Relaxed structures: Si3C

One point defect at a time was put into Si3C: C vacancy (site 1 of 3); Si-on-C antisite (site 3 of 3); Si vacancy (site 1 of 5). The perfect cell has 48 atoms. Its lattice was held, and the atoms relaxed.

Si3C (R3), relaxed in r2SCAN:
{"group": "R3", "cell": {"a": 5.963, "c": 17.174}, "sites": [["C", "3a", 0, 0, 0.3443], ["C", "3a", 0, 0, 0.7038], ["C", "3a", 0, 0, 0.8048], ["Si", "3a", 0, 0, 0.025], ["Si", "3a", 0, 0, 0.1563], ["Si", "3a", 0, 0, 0.4553], ["Si", "9b", 0.0458, 0.3447, 0.3201], ["Si", "9b", 0.0517, 0.3615, 0.5168]]}

Si3C (R3), relaxed in r2SCAN+D3(BJ):
{"group": "R3", "cell": {"a": 5.939, "c": 17.104}, "sites": [["C", "3a", 0, 0, 0.3439], ["C", "3a", 0, 0, 0.704], ["C", "3a", 0, 0, 0.8047], ["Si", "3a", 0, 0, 0.025], ["Si", "3a", 0, 0, 0.1567], ["Si", "3a", 0, 0, 0.455], ["Si", "9b", 0.0463, 0.3451, 0.32], ["Si", "9b", 0.0523, 0.3613, 0.5169]]}

A neutral C vacancy (site 1 of 3) in Si3C (R3), 48-atom cell, relaxed in r2SCAN:
{"group": "R3", "cell": {"a": 11.927, "c": 17.174}, "sites": [["C", "3a", 0, 0, 0.7036], ["C", "3a", 0, 0, 0.8035], ["C", "9b", 0.0017, 0.501, 0.3452], ["C", "9b", 0.0119, 0.5055, 0.7075], ["C", "9b", 0.1659, 0.3336, 0.1386], ["Si", "3a", 0, 0, 0.0319], ["Si", "3a", 0, 0, 0.1641], ["Si", "3a", 0, 0, 0.4088], ["Si", "9b", 0.0009, 0.5012, 0.4568], ["Si", "9b", 0.0012, 0.8177, 0.9889], ["Si", "9b", 0.0042, 0.5029, 0.1556], ["Si", "9b", 0.0055, 0.3141, 0.9877], ["Si", "9b", 0.0093, 0.8577, 0.851], ["Si", "9b", 0.0112, 0.3575, 0.851], ["Si", "9b", 0.014, 0.8178, 0.1891], ["Si", "9b", 0.0179, 0.8596, 0.6508], ["Si", "9b", 0.1669, 0.1403, 0.5101], ["Si", "9b", 0.1687, 0.8312, 0.3571], ["Si", "9b", 0.1731, 0.6964, 0.9926]]}

A neutral C vacancy (site 1 of 3) in Si3C (R3), 48-atom cell, relaxed in PBEsol:
{"group": "R3", "cell": {"a": 11.875, "c": 17.077}, "sites": [["C", "3a", 0, 0, 0.7048], ["C", "3a", 0, 0, 0.8013], ["C", "9b", 0.002, 0.5014, 0.3432], ["C", "9b", 0.0125, 0.5056, 0.7091], ["C", "9b", 0.1658, 0.3338, 0.1372], ["Si", "3a", 0, 0, 0.0339], ["Si", "3a", 0, 0, 0.1678], ["Si", "3a", 0, 0, 0.4058], ["Si", "9b", 0.0012, 0.5015, 0.4549], ["Si", "9b", 0.0017, 0.8173, 0.9889], ["Si", "9b", 0.0063, 0.313, 0.9878], ["Si", "9b", 0.0067, 0.5049, 0.1582], ["Si", "9b", 0.01, 0.859, 0.8509], ["Si", "9b", 0.0128, 0.3589, 0.8512], ["Si", "9b", 0.0144, 0.8151, 0.1893], ["Si", "9b", 0.0183, 0.8606, 0.6505], ["Si", "9b", 0.1648, 0.1346, 0.5101], ["Si", "9b", 0.1683, 0.337, 0.358], ["Si", "9b", 0.1742, 0.6984, 0.9923]]}

A neutral C vacancy (site 1 of 3) in Si3C (R3), 48-atom cell, relaxed in r2SCAN+D3(BJ):
{"group": "R3", "cell": {"a": 11.878, "c": 17.104}, "sites": [["C", "3a", 0, 0, 0.7037], ["C", "3a", 0, 0, 0.8033], ["C", "9b", 0.0019, 0.5011, 0.3449], ["C", "9b", 0.012, 0.5055, 0.7076], ["C", "9b", 0.166, 0.3338, 0.1386], ["Si", "3a", 0, 0, 0.0322], ["Si", "3a", 0, 0, 0.1647], ["Si", "3a", 0, 0, 0.4081], ["Si", "9b", 0.0009, 0.5012, 0.4565], ["Si", "9b", 0.0013, 0.8176, 0.9889], ["Si", "9b", 0.0045, 0.5032, 0.1559], ["Si", "9b", 0.0057, 0.314, 0.9877], ["Si", "9b", 0.0095, 0.8579, 0.8511], ["Si", "9b", 0.0115, 0.3576, 0.8512], ["Si", "9b", 0.014, 0.8174, 0.1893], ["Si", "9b", 0.0179, 0.8598, 0.6506], ["Si", "9b", 0.1661, 0.1392, 0.5101], ["Si", "9b", 0.1686, 0.8313, 0.3571], ["Si", "9b", 0.1735, 0.6967, 0.9925]]}

A neutral Si-on-C antisite (site 3 of 3) in Si3C (R3), 48-atom cell, relaxed in r2SCAN (doubtful: the result may have an error that comes from the set-up or the analysis):
{"group": "R3", "cell": {"a": 11.927, "c": 17.174}, "sites": [["C", "3a", 0, 0, 0.3433], ["C", "3a", 0, 0, 0.6881], ["C", "9b", 0.0034, 0.5018, 0.3456], ["C", "9b", 0.1653, 0.3341, 0.1381], ["C", "9b", 0.1666, 0.3339, 0.039], ["Si", "3a", 0, 0, 0.0237], ["Si", "3a", 0, 0, 0.1551], ["Si", "3a", 0, 0, 0.4539], ["Si", "3a", 0, 0, 0.8012], ["Si", "9b", 0.0049, 0.8125, 0.9922], ["Si", "9b", 0.0054, 0.3154, 0.9871], ["Si", "9b", 0.0065, 0.5042, 0.1546], ["Si", "9b", 0.0109, 0.3574, 0.8505], ["Si", "9b", 0.0141, 0.837, 0.8587], ["Si", "9b", 0.0163, 0.855, 0.6487], ["Si", "9b", 0.0187, 0.8272, 0.1832], ["Si", "9b", 0.167, 0.8329, 0.357], ["Si", "9b", 0.1705, 0.3411, 0.7892], ["Si", "9b", 0.1719, 0.149, 0.3196], ["Si", "9b", 0.1799, 0.1508, 0.5147]]}

A neutral Si-on-C antisite (site 3 of 3) in Si3C (R3), 48-atom cell, relaxed in PBEsol (doubtful: the result may have an error that comes from the set-up or the analysis):
{"group": "R3", "cell": {"a": 11.875, "c": 17.077}, "sites": [["C", "3a", 0, 0, 0.3403], ["C", "3a", 0, 0, 0.688], ["C", "9b", 0.0041, 0.5018, 0.3436], ["C", "9b", 0.166, 0.3359, 0.1365], ["C", "9b", 0.1667, 0.3343, 0.0407], ["Si", "3a", 0, 0, 0.0253], ["Si", "3a", 0, 0, 0.158], ["Si", "3a", 0, 0, 0.451], ["Si", "3a", 0, 0, 0.8009], ["Si", "9b", 0.0036, 0.5032, 0.1566], ["Si", "9b", 0.0054, 0.8116, 0.9935], ["Si", "9b", 0.0065, 0.3148, 0.9872], ["Si", "9b", 0.0122, 0.3591, 0.8507], ["Si", "9b", 0.0168, 0.856, 0.6482], ["Si", "9b", 0.0197, 0.8402, 0.8598], ["Si", "9b", 0.0207, 0.8261, 0.1834], ["Si", "9b", 0.1669, 0.8329, 0.3575], ["Si", "9b", 0.1714, 0.3437, 0.7873], ["Si", "9b", 0.1732, 0.1484, 0.3195], ["Si", "9b", 0.1788, 0.1498, 0.5143]]}

A neutral Si-on-C antisite (site 3 of 3) in Si3C (R3), 48-atom cell, relaxed in r2SCAN+D3(BJ) (doubtful: the result may have an error that comes from the set-up or the analysis):
{"group": "R3", "cell": {"a": 11.878, "c": 17.104}, "sites": [["C", "3a", 0, 0, 0.3428], ["C", "3a", 0, 0, 0.688], ["C", "9b", 0.0034, 0.5017, 0.3453], ["C", "9b", 0.1654, 0.3342, 0.138], ["C", "9b", 0.1666, 0.334, 0.0392], ["Si", "3a", 0, 0, 0.0239], ["Si", "3a", 0, 0, 0.1555], ["Si", "3a", 0, 0, 0.4535], ["Si", "3a", 0, 0, 0.8011], ["Si", "9b", 0.005, 0.8124, 0.9924], ["Si", "9b", 0.0057, 0.3154, 0.9871], ["Si", "9b", 0.0063, 0.5041, 0.1548], ["Si", "9b", 0.0112, 0.3576, 0.8507], ["Si", "9b", 0.0147, 0.8374, 0.8588], ["Si", "9b", 0.0164, 0.8551, 0.6486], ["Si", "9b", 0.0187, 0.8268, 0.1834], ["Si", "9b", 0.167, 0.8329, 0.3569], ["Si", "9b", 0.1706, 0.3412, 0.7889], ["Si", "9b", 0.1722, 0.149, 0.3196], ["Si", "9b", 0.1798, 0.1505, 0.5147]]}
